Relaxed structures: VSe2

In a sheet of VSe2, every V atom was replaced by Si, Cr, Zr or Nb. Each began in the structure of VSe2, and the atoms and the in-plane lattice relaxed within its symmetry.

A sheet of VSe2, spin-polarized, relaxed in PBE (GPAW):
3
Lattice="3.3529 0 0 -1.6764 2.9037 0 0 0 16.2072" pbc="T T F"
Se 1.676 0.968 6.525
V 0 0 8.104
Se 0 1.936 9.682

A sheet of SiSe2, relaxed in PBE (GPAW):
3
Lattice="3.5101 0 0 -1.7551 3.0399 0 0 0 15.9299" pbc="T T F"
Se 1.755 1.013 6.526
Si 0 0 7.965
Se 0 2.027 9.404

A sheet of SiSe2, relaxed in r2SCAN (GPAW):
3
Lattice="3.4949 0 0 -1.7475 3.0267 0 0 0 15.9299" pbc="T T F"
Se 1.747 1.009 6.542
Si 0 0 7.965
Se 0 2.018 9.388

A sheet of CrSe2, spin-polarized, unstable to distortion according to a learned potential, relaxed in PBE (GPAW):
3
Lattice="3.4516 0 0 -1.7258 2.9892 0 0 0 16.0968" pbc="T T F"
Se 1.726 0.996 6.556
Cr 0 0 8.048
Se 0 1.993 9.54

A sheet of NbSe2, relaxed in PBE (GPAW):
3
Lattice="3.4798 0 0 -1.7399 3.0136 0 0 0 16.284" pbc="T T F"
Se 1.74 1.005 6.472
Nb 0 0 8.142
Se 0 2.009 9.812

A sheet of NbSe2, relaxed in r2SCAN (GPAW):
3
Lattice="3.5126 0 0 -1.7563 3.042 0 0 0 16.284" pbc="T T F"
Se 1.756 1.014 6.507
Nb 0 0 8.142
Se 0 2.028 9.777

A sheet of ZrSe2, held on the lattice of VSe2, relaxed in PBE (GPAW):
3
Lattice="3.3529 0 0 -1.6764 2.9037 0 0 0 16.2072" pbc="T T F"
Se 1.676 0.968 6.305
Zr 0 0 8.104
Se 0 1.936 9.902

A sheet of ZrSe2, held on the lattice of VSe2, relaxed in r2SCAN (GPAW):
3
Lattice="3.4208 0 0 -1.7104 2.9625 0 0 0 16.2072" pbc="T T F"
Se 1.71 0.987 6.365
Zr 0 0 8.104
Se 0 1.975 9.842
